Cs3Na3O2Br2 (Fmmm)

This crystal was modelled from Rb3OBr (Pm-3m) by replacing 50% of the Rb by Cs in an ordered pattern, then replacing Rb by Na.

Method
PBE: plane-wave DFT (VASP), gave the structure
HSE06@PBE: hybrid DFT (GPAW), at the PBE geometry
SevenNet-0+D3(BJ): machine-learned potential, relaxed for itself

Computing times, on virtual CPUs of a shared server
Method | k-points | One run
PBE (VASP) | 4×4×4 | not given
HSE06@PBE (GPAW) | 2×2×2 | 2.2 min on 4 CPUs
SevenNet-0+D3(BJ) | n/a | under 1 s on 1 CPU
One run is the wall time to compute the 10-atom cell from scratch, at fixed geometry with those k-points, plus any analysis of its bands, orbitals and charges, which differs between methods.

The cell's proportions changed by 27% as it relaxed. A machine-learned potential finds that this structure, once disturbed, distorts and gains at least 19 meV per atom. The formation energy's elemental references include the Br2 molecule.

Structure
Orthorhombic, Fmmm (No. 69), with a = 9.075 Å, b = 10.979 Å, c = 12.208 Å
O 8h (0, 0.2796, 0)
Br 8d (1/4, 0, 1/4)
Cs 8c (0, 1/4, 1/4), 4a (0, 0, 0)
Na 4b (0, 0, 1/2), 8e (1/4, 1/4, 0)

Cs has 4 Br at 3.56 to 3.80 and 2 O at 3.07 Å.

Properties
Property | Method and value
Band gap (eV) | PBE gives 0.96, HSE06@PBE gives 2.39
Formation energy (eV/atom) | PBE gives −1.318, SevenNet-0+D3(BJ) gives −1.453
Volume per atom (Å³) | PBE gives 30.41, SevenNet-0+D3(BJ) gives 28.73
Bulk modulus (GPa) | SevenNet-0+D3(BJ) gives 23
Harmonic-mean electron mass (m_e) | PBE gives 0.345

In PBE the gap is direct; the valence edge is mainly O p; the conduction edge is mainly Na s and Cs s.

Stability
At 0 K, SevenNet-0+D3(BJ) finds it unstable, with imaginary vibration at the zone centre (down to 50i cm⁻¹).